Relaxed structures: Sr2Pt3ZnSb4

In Sr2Pt3ZnSb4, every Zn atom was replaced by Li or Cd. Each began in the structure of Sr2Pt3ZnSb4, and the atoms and the lattice relaxed within its symmetry.

Sr2Pt3ZnSb4 (P-4m2), unstable to distortion according to a learned potential, relaxed in PBEsol:
{"group": "P-4m2", "cell": {"a": 4.618, "c": 10.83}, "sites": [["Pt", "1a", 0, 0, 0], ["Pt", "2g", 0, 0.5, 0.6261], ["Sb", "1c", 0.5, 0.5, 0.5], ["Sb", "1d", 0, 0, 0.5], ["Sb", "2g", 0, 0.5, 0.8676], ["Sr", "2g", 0, 0.5, 0.2458], ["Zn", "1b", 0.5, 0.5, 0]]}

Sr2Pt3ZnSb4 (P-4m2), unstable to distortion according to a learned potential, relaxed in r2SCAN+SOC:
{"group": "P-4m2", "cell": {"a": 4.657, "c": 10.852}, "sites": [["Pt", "1a", 0, 0, 0], ["Pt", "2g", 0, 0.5, 0.6239], ["Sb", "1c", 0.5, 0.5, 0.5], ["Sb", "1d", 0, 0, 0.5], ["Sb", "2g", 0, 0.5, 0.8669], ["Sr", "2g", 0, 0.5, 0.2465], ["Zn", "1b", 0.5, 0.5, 0]]}

Sr2Pt3LiSb4 (P-4m2), relaxed in PBEsol:
{"group": "P-4m2", "cell": {"a": 4.602, "c": 10.895}, "sites": [["Li", "1b", 0.5, 0.5, 0], ["Pt", "1a", 0, 0, 0], ["Pt", "2g", 0, 0.5, 0.6258], ["Sb", "1c", 0.5, 0.5, 0.5], ["Sb", "1d", 0, 0, 0.5], ["Sb", "2g", 0, 0.5, 0.8676], ["Sr", "2g", 0, 0.5, 0.2425]]}

Sr2Pt3LiSb4 (P-4m2), relaxed in r2SCAN+SOC:
{"group": "P-4m2", "cell": {"a": 4.65, "c": 10.884}, "sites": [["Li", "1b", 0.5, 0.5, 0], ["Pt", "1a", 0, 0, 0], ["Pt", "2g", 0, 0.5, 0.6233], ["Sb", "1c", 0.5, 0.5, 0.5], ["Sb", "1d", 0, 0, 0.5], ["Sb", "2g", 0, 0.5, 0.8674], ["Sr", "2g", 0, 0.5, 0.242]]}

Sr2Pt3CdSb4 (P-4m2), unstable to distortion according to a learned potential, relaxed in PBEsol:
{"group": "P-4m2", "cell": {"a": 4.648, "c": 10.998}, "sites": [["Cd", "1b", 0.5, 0.5, 0], ["Pt", "1a", 0, 0, 0], ["Pt", "2g", 0, 0.5, 0.6217], ["Sb", "1c", 0.5, 0.5, 0.5], ["Sb", "1d", 0, 0, 0.5], ["Sb", "2g", 0, 0.5, 0.859], ["Sr", "2g", 0, 0.5, 0.2522]]}

Sr2Pt3CdSb4 (P-4m2), unstable to distortion according to a learned potential, relaxed in r2SCAN+SOC:
{"group": "P-4m2", "cell": {"a": 4.687, "c": 11.042}, "sites": [["Cd", "1b", 0.5, 0.5, 0], ["Pt", "1a", 0, 0, 0], ["Pt", "2g", 0, 0.5, 0.6193], ["Sb", "1c", 0.5, 0.5, 0.5], ["Sb", "1d", 0, 0, 0.5], ["Sb", "2g", 0, 0.5, 0.8576], ["Sr", "2g", 0, 0.5, 0.2535]]}
